Relaxed structures: GaB4N3P2

In GaB4N3P2, every N atom was replaced by As or Sb. Each began in the structure of GaB4N3P2, and the atoms and the lattice relaxed within its symmetry.

GaB4As3P2 (R3m), relaxed in PBEsol (VASP) (doubtful: the result may have an error that comes from the set-up or the analysis):
{"group": "R3m", "cell": {"a": 3.396, "c": 42.805}, "sites": [["As", "3a", 0, 0, 0.0555], ["As", "3a", 0, 0, 0.2397], ["As", "3a", 0, 0, 0.6578], ["B", "3a", 0, 0, 0.0071], ["B", "3a", 0, 0, 0.1912], ["B", "3a", 0, 0, 0.4049], ["B", "3a", 0, 0, 0.7981], ["Ga", "3a", 0, 0, 0.6012], ["P", "3a", 0, 0, 0.4505], ["P", "3a", 0, 0, 0.844]]}

GaB4Sb3P2 (R3m), unstable to distortion according to a learned potential, relaxed in PBEsol (VASP) (doubtful: the result may have an error that comes from the set-up or the analysis):
{"group": "R3m", "cell": {"a": 3.361, "c": 52.863}, "sites": [["B", "3a", 0, 0, 0.0206], ["B", "3a", 0, 0, 0.1772], ["B", "3a", 0, 0, 0.414], ["B", "3a", 0, 0, 0.7955], ["Ga", "3a", 0, 0, 0.6094], ["P", "3a", 0, 0, 0.4502], ["P", "3a", 0, 0, 0.8327], ["Sb", "3a", 0, 0, 0.0623], ["Sb", "3a", 0, 0, 0.2212], ["Sb", "3a", 0, 0, 0.6668]]}
